Hexagonal Ta4CN3 from first principles

Ta4CN3 was built from Nb4CN3 (P-6m2; itself made from NbN by substitution) by replacing Nb by Ta.

VASP relaxed the cell in PBE, with PBE PAW potentials (C, N, Ta_pv), a 520 eV cutoff, Gaussian smearing of 0.1 eV. A copy was also relaxed with the machine-learned potential PET-MAD-S 1.6.

Computing times, on virtual CPUs of a shared server
Method | k-points | One run
PBE (VASP) | 14×14×3 | 1.9 min on 1 CPU
PET-MAD-S 1.6 | n/a | under 1 s on 1 CPU
One run is the wall time to compute the 8-atom cell from scratch, at fixed geometry with those k-points, plus any analysis of its bands, orbitals and charges, which differs between methods.

The density of states is a broadened average over interpolated bands, and can be 20% or more from the value at the Fermi level itself. The formation energy's elemental references include diamond-cubic C.

The crystal is hexagonal (P-6m2). Its primitive cell in extended XYZ format, in Å:
8
Lattice="2.9778 0 0 -1.4889 2.5788 0 0 0 11.5594" pbc="T T T"
C 0 0 5.78
N 0 0 8.702
N 0 0 0
N 0 0 2.857
Ta 0 1.719 10.114
Ta 0 1.719 1.446
Ta 0 1.719 4.356
Ta 0 1.719 7.204

At 0 K, PET-MAD-S 1.6 finds no imaginary vibration in a supercell of 32 atoms.

Property | PBE | PET-MAD-S 1.6
Formation energy (eV/atom) | −0.945 | −1.152
Volume per atom (Å³) | 11.10 | 10.97
Bulk modulus (GPa) | n/a | 274
Density of states at E_F (states/eV per atom) | 0.35 | n/a

It has no band gap in PBE, and the states at the Fermi level are mainly Ta d.